Relaxed structures: TiNbCAs

In TiNbCAs, one As atom in 8 (next to 6 Ti) was replaced by Si, P or Sb. All runs used one cell of 32 atoms, in which the atoms and the lattice relaxed.

Si substituting for As (next to 6 Ti) in TiNbCAs (P-6m2), 1 in 8, relaxed in r2SCAN (VASP):
{"group": "P-6m2", "cell": {"a": 6.512, "c": 11.988}, "sites": [["As", "1c", "1/3", "2/3", 0], ["As", "3j", 0.3337, 0.1668, 0], ["As", "3k", 0.0011, 0.5005, 0.5], ["C", "2i", "2/3", "1/3", 0.2564], ["C", "6n", 0.1665, 0.3329, 0.2561], ["Nb", "2g", 0, 0, 0.1561], ["Nb", "6n", 0.0004, 0.5002, 0.1558], ["Si", "1b", 0, 0, 0.5], ["Ti", "2h", "1/3", "2/3", 0.3481], ["Ti", "6n", 0.3346, 0.1673, 0.347]]}

Si substituting for As (next to 6 Ti) in TiNbCAs (P-6m2), 1 in 8, relaxed in PBEsol (VASP):
{"group": "P-6m2", "cell": {"a": 6.425, "c": 12.016}, "sites": [["As", "1c", "1/3", "2/3", 0], ["As", "3j", 0.3337, 0.1669, 0], ["As", "3k", 0.0005, 0.5003, 0.5], ["C", "2i", "2/3", "1/3", 0.2563], ["C", "6n", 0.1665, 0.3329, 0.2561], ["Nb", "2g", 0, 0, 0.1568], ["Nb", "6n", 0.0003, 0.5002, 0.1564], ["Si", "1b", 0, 0, 0.5], ["Ti", "2h", "1/3", "2/3", 0.3471], ["Ti", "6n", 0.3349, 0.1675, 0.3461]]}

P substituting for As (next to 6 Ti) in TiNbCAs (P-6m2), 1 in 8, relaxed in r2SCAN (VASP):
{"group": "P-6m2", "cell": {"a": 6.543, "c": 11.815}, "sites": [["As", "1c", "1/3", "2/3", 0], ["As", "3j", 0.3336, 0.1668, 0], ["As", "3k", 0.0009, 0.5005, 0.5], ["C", "2i", "2/3", "1/3", 0.2592], ["C", "6n", 0.1665, 0.3329, 0.2582], ["Nb", "2g", 0, 0, 0.1567], ["Nb", "6n", 0.5003, 0.0006, 0.1572], ["P", "1b", 0, 0, 0.5], ["Ti", "2h", "1/3", "2/3", 0.35], ["Ti", "6n", 0.3292, 0.1646, 0.3521]]}

P substituting for As (next to 6 Ti) in TiNbCAs (P-6m2), 1 in 8, relaxed in PBEsol (VASP):
{"group": "P-6m2", "cell": {"a": 6.461, "c": 11.818}, "sites": [["As", "1c", "1/3", "2/3", 0], ["As", "3j", 0.3336, 0.1668, 0], ["As", "3k", 0.001, 0.5005, 0.5], ["C", "2i", "2/3", "1/3", 0.2597], ["C", "6n", 0.1665, 0.333, 0.2584], ["Nb", "2g", 0, 0, 0.1574], ["Nb", "6n", 0.5004, 0.0007, 0.158], ["P", "1b", 0, 0, 0.5], ["Ti", "2h", "1/3", "2/3", 0.3492], ["Ti", "6n", 0.3291, 0.1645, 0.3515]]}

Sb substituting for As (next to 6 Ti) in TiNbCAs (P-6m2), 1 in 8, relaxed in r2SCAN (VASP):
{"group": "P-6m2", "cell": {"a": 6.56, "c": 12.017}, "sites": [["As", "1c", "1/3", "2/3", 0], ["As", "3j", 0.3329, 0.1665, 0], ["As", "3k", 0.5007, 0.0014, 0.5], ["C", "2i", "2/3", "1/3", 0.2518], ["C", "6n", 0.167, 0.3341, 0.2543], ["Nb", "2g", 0, 0, 0.1555], ["Nb", "6n", 0.0016, 0.5008, 0.1544], ["Sb", "1b", 0, 0, 0.5], ["Ti", "2h", "1/3", "2/3", 0.347], ["Ti", "6n", 0.3417, 0.1709, 0.3418]]}

Sb substituting for As (next to 6 Ti) in TiNbCAs (P-6m2), 1 in 8, relaxed in PBEsol (VASP):
{"group": "P-6m2", "cell": {"a": 6.474, "c": 12.034}, "sites": [["As", "1c", "1/3", "2/3", 0], ["As", "3j", 0.333, 0.1665, 0], ["As", "3k", 0.5009, 0.0018, 0.5], ["C", "2i", "2/3", "1/3", 0.2517], ["C", "6n", 0.1669, 0.3339, 0.2544], ["Nb", "2g", 0, 0, 0.1562], ["Nb", "6n", 0.0017, 0.5009, 0.1551], ["Sb", "1b", 0, 0, 0.5], ["Ti", "2h", "1/3", "2/3", 0.3462], ["Ti", "6n", 0.3417, 0.1708, 0.3411]]}
